Relaxed structures: Ca4Bi2O

The amount of Te in Ca4Bi2O was varied, by putting it in place of one Bi atom in cells of 35 and 14 atoms. In each cell the atoms and the lattice relaxed.

Te substituting for Bi in Ca4Bi2O (I4/mmm), 10% Te, relaxed in PBEsol:
{"group": "I4", "cell": {"a": 10.467, "c": 16.435}, "sites": [["Bi", "2a", 0, 0, 0.7373], ["Bi", "8c", 0.1007, 0.6985, 0.2419], ["Bi", "8c", 0.1014, 0.7022, 0.9601], ["Ca", "2a", 0, 0, 0.2595], ["Ca", "2a", 0, 0, 0.9316], ["Ca", "4b", 0, 0.5, 0.0997], ["Ca", "8c", 0.0992, 0.2002, 0.1008], ["Ca", "8c", 0.1005, 0.6997, 0.7687], ["Ca", "8c", 0.1008, 0.6951, 0.4398], ["Ca", "8c", 0.1012, 0.2013, 0.5996], ["O", "2a", 0, 0, 0.1094], ["O", "8c", 0.0989, 0.7012, 0.5899], ["Te", "2a", 0, 0, 0.4598]]}

Te substituting for Bi in Ca4Bi2O (I4/mmm), 25% Te, relaxed in PBEsol:
14
Lattice="-4.6581 4.6581 0 -4.6586 -4.6586 0 -2.3293 -2.3293 8.2466" pbc="T T T"
O -6.988 -2.33 0.205
O -2.329 -2.329 0.211
Te -4.659 -4.659 2.271
Bi -4.658 0 2.317
Ca -6.988 -2.33 2.65
Ca -2.329 -2.329 2.66
Ca -4.659 -4.659 5.429
Ca -4.658 0 5.424
Bi -6.988 -2.33 5.899
Bi -2.329 -2.329 5.933
Ca -6.987 -4.644 8.243
Ca -9.303 -2.329 8.243
Ca -4.673 -2.33 8.243
Ca -6.988 -0.015 8.243
